Relaxed structures: GeSi5

One point defect at a time was put into GeSi5: Si vacancy (site 3 of 5); Si-on-Ge antisite; H interstitial. The perfect cell has 24 atoms. Its lattice was held, and the atoms relaxed.

A neutral Si vacancy (site 3 of 5) in GeSi5 (P2/m), 24-atom cell, relaxed in PBE (GPAW) (doubtful: the cell, or its vacuum, may be too small for this result):
23
Lattice="-6.7595 -3.9035 -0.0028 6.7595 -3.9035 0.0028 0.0039 3.9035 9.5581" pbc="T T T"
Si -0.102 -4.014 1.106
Si 3.366 -1.898 1.133
Si -3.401 -1.936 1.193
Si 0.018 0.013 1.249
Si 2.151 -3.879 1.807
Ge -1.108 -2.001 1.946
Si -4.497 -3.885 1.996
Ge -1.226 -5.961 2.235
Si 1.47 -3.88 4.09
Si -0.66 -2.639 4.214
Si 2.32 0.067 4.383
Si 5.426 -2.29 4.857
Si -5.738 -2.008 5.212
Si -2.229 -4.022 5.288
Si 1.27 -1.857 5.252
Si -2.108 0.284 7.219
Ge 1.211 -1.89 7.634
Si 4.544 0.154 7.635
Ge 1.226 2.036 7.627
Si -3.209 -1.697 8.259
Si -0.019 0.061 8.299
Si 0.014 -3.832 8.429
Si 3.507 -1.85 8.378

A neutral Si-on-Ge antisite in GeSi5 (P2/m), 24-atom cell, relaxed in PBE (GPAW):
24
Lattice="-6.7595 -3.9035 -0.0028 6.7595 -3.9035 0.0028 0.0039 3.9035 9.5581" pbc="T T T"
Si 0.029 -3.898 1.174
Si -3.406 -1.952 1.181
Si 3.348 -1.952 1.185
Si 0.029 -0.006 1.174
Ge -1.126 -5.855 1.99
Si -4.504 -3.9 1.981
Si 2.256 -3.907 1.984
Ge -1.13 -1.952 2.003
Si 2.258 -3.909 4.37
Si -1.131 -1.952 4.427
Si 5.635 -1.952 4.426
Si 2.258 0.005 4.37
Si 1.135 -1.952 5.133
Si -2.257 -3.906 5.196
Si -5.626 -1.952 5.173
Si -2.257 0.002 5.196
Ge 1.135 -1.952 7.555
Si -2.254 0.001 7.58
Si 4.506 -0.001 7.583
Si 1.134 1.952 7.557
Si -0.006 -3.931 8.36
Si -3.382 -1.952 8.364
Si 3.41 -1.952 8.376
Si -0.006 0.028 8.36

A neutral H interstitial in GeSi5 (P2/m), 24-atom cell, relaxed in PBE (GPAW):
25
Lattice="-6.7595 -3.9035 -0.0028 6.7595 -3.9035 0.0028 0.0039 3.9035 9.5581" pbc="T T T"
Si 0.033 -3.892 1.161
Si 3.326 -1.953 1.226
Si -3.433 -1.927 1.223
Si 0.016 0.012 1.192
Ge -1.136 -5.829 1.961
Si -4.519 -3.892 1.972
Si 2.226 -3.892 1.996
Ge -1.136 -1.954 1.961
Si 2.176 -3.892 4.334
Si -1.117 -1.996 4.374
Si 5.643 -1.884 4.376
Si 2.247 0.012 4.353
Si -2.277 0.012 4.759
Si -5.637 -1.948 5.128
Si 1.122 -1.932 5.131
Si -2.282 -3.892 5.201
H -2.322 0.012 6.391
Ge 1.12 -1.959 7.544
Ge 1.12 1.982 7.544
Si 4.503 0.012 7.583
Si -2.256 0.012 8.026
Si -0.038 -3.892 8.388
Si -3.394 -1.994 8.433
Si 3.365 -1.886 8.436
Si 0.039 0.012 8.391
